Relaxed structures: AgCd2GaS2Se2

One point defect at a time was put into AgCd2GaS2Se2: S vacancy (next to 2 Cd and 2 Ga); Cd vacancy (site 2 of 2). The perfect cell has 32 atoms. Its lattice was held, and the atoms relaxed.

A neutral S vacancy (next to 2 Cd and 2 Ga) in AgCd2GaS2Se2 (Pm), 32-atom cell, relaxed in r2SCAN:
31
Lattice="-6.7219 0 -7.2666 6.9386 0 -7.32 -6.8303 -8.172 0.0267" pbc="T T T"
Ag -6.405 -7.949 -14.533
Se -5.509 -4.07 -12.09
Se 1.321 -0.016 -12.117
Ga -3.025 -4.125 -11.963
Cd -6.675 -6.129 -10.899
S -2.513 -1.931 -10.875
Cd 0.187 -2.034 -10.803
S -6.061 -6.129 -8.493
Cd -10.622 -6.129 -8.386
S 0.805 -2.107 -8.405
S -6.026 -1.979 -8.378
Cd 3.28 -2.011 -8.369
Cd -3.55 -2.075 -8.343
Cd -3.764 -6.129 -7.753
Ag 0.317 -4.309 -7.267
Ag -6.731 -4.066 -7.253
Ag 0.099 -0.02 -7.28
Se -9.386 -8.139 -7.047
Se -9.386 -4.119 -7.047
Se -2.458 -4.053 -6.863
Se 4.372 -0.033 -6.89
Ga -3.499 -8.156 -4.668
Se -5.904 -8.066 -4.747
Se -5.904 -4.192 -4.747
Ga -3.499 -4.102 -4.668
Ga -9.963 -8.133 -4.643
Cd -7.851 -6.129 -3.75
S -2.656 -6.129 -3.6
S -2.621 -2.155 -3.582
Cd 0.079 -2.052 -3.509
S -6.407 -6.129 -1.557

A neutral S vacancy (next to 2 Cd and 2 Ga) in AgCd2GaS2Se2 (Pm), 32-atom cell, relaxed in PBEsol:
31
Lattice="-6.6651 0 -7.1855 6.8515 0 -7.212 -6.7583 -8.1495 0.0132" pbc="T T T"
Se 1.268 -0.016 -11.981
Ga -2.985 -4.139 -11.79
Cd -6.623 -6.112 -10.774
Cd 0.153 -2.009 -10.661
S -2.506 -1.925 -10.737
S -6.023 -6.112 -8.368
Cd -10.505 -6.112 -8.299
Cd -3.524 -2.062 -8.259
S 0.766 -2.081 -8.267
S -5.993 -1.994 -8.254
Cd 3.235 -2.012 -8.272
Cd -3.719 -6.112 -7.675
Ag -13.223 -7.951 -7.175
Ag 0.293 -4.274 -7.202
Ag 0.105 -0.006 -7.162
Ag -6.653 -4.069 -7.148
Se -9.282 -8.121 -7.001
Se -9.282 -4.103 -7.001
Se -2.423 -4.037 -6.814
Se 4.335 -0.037 -6.828
Se 1.175 -4.059 -4.782
Se -5.891 -8.028 -4.67
Se -5.891 -4.196 -4.67
Ga -9.836 -8.085 -4.578
Ga -3.472 -8.13 -4.615
Ga -3.472 -4.095 -4.615
Cd -7.839 -6.112 -3.687
S -2.625 -6.112 -3.554
S -2.599 -2.15 -3.538
Cd 0.06 -2.066 -3.463
S -6.344 -6.112 -1.534

A neutral Cd vacancy (site 2 of 2) in AgCd2GaS2Se2 (Pm), 32-atom cell, relaxed in r2SCAN:
31
Lattice="-6.7219 0 -7.2666 6.9386 0 -7.32 -6.8303 -8.172 0.0267" pbc="T T T"
Se -5.72 -8.147 -12.118
Ga -3.317 -4.145 -12.027
S -2.508 -6.129 -11.027
S -2.572 -2.111 -10.844
Cd 0.12 -2.023 -10.771
Cd -6.63 -6.129 -10.628
S -5.511 -6.129 -8.425
S 0.737 -1.879 -8.362
Cd -10.395 -6.129 -8.328
S -6.093 -2.207 -8.335
Cd 3.254 -1.806 -8.269
Cd -3.576 -2.28 -8.242
Ag -6.853 -7.827 -7.429
Ag -6.853 -4.431 -7.429
Ag -0.038 -4.026 -7.375
Ag 6.792 -0.06 -7.401
Se -9.408 -4.008 -6.99
Se -2.578 -0.078 -7.017
Se -2.593 -7.952 -6.895
Se -2.593 -4.306 -6.895
Se 1.002 -4.111 -4.851
Se -5.821 -4.054 -4.794
Se 1.009 -0.032 -4.821
Ga -10.255 -8.113 -4.707
Ga -3.41 -4.055 -4.698
Ga 3.42 -0.031 -4.725
S -2.68 -1.975 -3.551
Cd -6.839 -6.129 -3.507
S -2.632 -6.129 -3.519
Cd 0.012 -2.063 -3.478
S -6.154 -6.129 -1.118

A neutral Cd vacancy (site 2 of 2) in AgCd2GaS2Se2 (Pm), 32-atom cell, relaxed in PBEsol:
31
Lattice="-6.6651 0 -7.1855 6.8515 0 -7.212 -6.7583 -8.1495 0.0132" pbc="T T T"
Se -5.72 -8.121 -11.978
Ga -3.307 -4.136 -11.887
S -2.521 -6.112 -10.855
S -2.561 -2.098 -10.713
Cd 0.094 -2.016 -10.62
Cd -6.589 -6.112 -10.472
Cd -10.304 -6.112 -8.252
S -5.473 -6.112 -8.296
S 0.745 -6.112 -8.305
S -6.042 -2.157 -8.217
Cd -3.539 -2.236 -8.158
S 0.717 -1.917 -8.23
Cd 3.219 -1.839 -8.172
Ag -6.731 -7.862 -7.3
Ag -6.731 -4.362 -7.3
Ag -0.063 -4.033 -7.259
Ag 6.695 -0.042 -7.272
Se -2.528 -0.062 -6.961
Se -2.598 -7.909 -6.879
Se -2.598 -4.316 -6.879
Se -9.286 -4.013 -6.947
Se 0.945 -4.104 -4.793
Se 0.963 -0.027 -4.762
Ga -10.159 -8.088 -4.675
Se -5.795 -4.048 -4.749
Ga -3.373 -4.046 -4.659
Ga 3.385 -0.029 -4.672
Cd -6.796 -6.112 -3.467
S -2.605 -6.112 -3.486
S -2.655 -1.977 -3.514
Cd 0.001 -2.059 -3.421
